CaCdPH (P63mc)

The starting structure is a calculated one from the Alexandria database (agm005191359).

Method
The geometry is from HSE06 (our DFT code, 420 eV cutoff) under symmetry constraints. Values from r2SCAN (our DFT code) and the machine-learned potential PET-MAD-S 1.6 follow a separate relaxation.

Computing times, on virtual CPUs of a shared AMD EPYC server
Method | k-points | One run
HSE06 (our DFT code) | 7×7×3 | 65 s on 2 CPUs
HSE06 (VASP) | 4×4×2 | not given
r2SCAN (our DFT code) | 7×7×3 | 27 s on 1 CPU
r2SCAN+D3(BJ)-ATM (our DFT code) | 7×7×3 | 18 s on 1 CPU
HISS (our DFT code) | 4×4×2 | 57 s on 1 CPU
PET-MAD-S 1.6 | n/a | under 1 s on 1 CPU
One run is the wall time to compute the 8-atom cell from scratch, at fixed geometry with those k-points, plus any analysis of its bands, orbitals and charges, which differs between methods. Semilocal runs correct the energies, forces and stresses of HSE06 (VASP) and HISS (our DFT code) for a coarse k-mesh, and a single run's time leaves them out.

The formation energy's elemental references include orthorhombic P.

Structure
data_CaCdPH
_symmetry_space_group_name_H-M 'P63mc'
_symmetry_Int_Tables_number 186
_cell_length_a 4.243
_cell_length_b 4.243
_cell_length_c 9.81
_cell_angle_alpha 90
_cell_angle_beta 90
_cell_angle_gamma 120
loop_
_atom_site_label
_atom_site_fract_x
_atom_site_fract_y
_atom_site_fract_z
H1 0 0 0.0568
P1 0.3333 0.6667 0.3279
Ca1 0.6667 0.3333 0.4994
Cd1 0 0 0.2469

Ca has 3 H at 2.51 Å; Cd has 1 H at 1.86 and 3 P at 2.58 Å.

Properties
Property | HSE06 | r2SCAN | PET-MAD-S 1.6
Band gap (eV) | 1.88 | 1.47 | n/a
Formation energy (eV/atom) | −0.643 | −0.698 | −0.678
Volume per atom (Å³) | 19.12 | 19.02 | 19.01
Bulk modulus (GPa) | n/a | n/a | 52
Harmonic-mean electron mass (m_e) | n/a | 0.465 | n/a
Harmonic-mean hole mass (m_e) | n/a | 0.65 | n/a

In HSE06 the gap is indirect; the conduction edge is mainly Ca d. Local-orbital LDA in the program CP2K disagrees on the band gap, giving 0.90 eV.

Stability
At 0 K, PBEsol in our DFT code finds no imaginary vibration at the zone centre.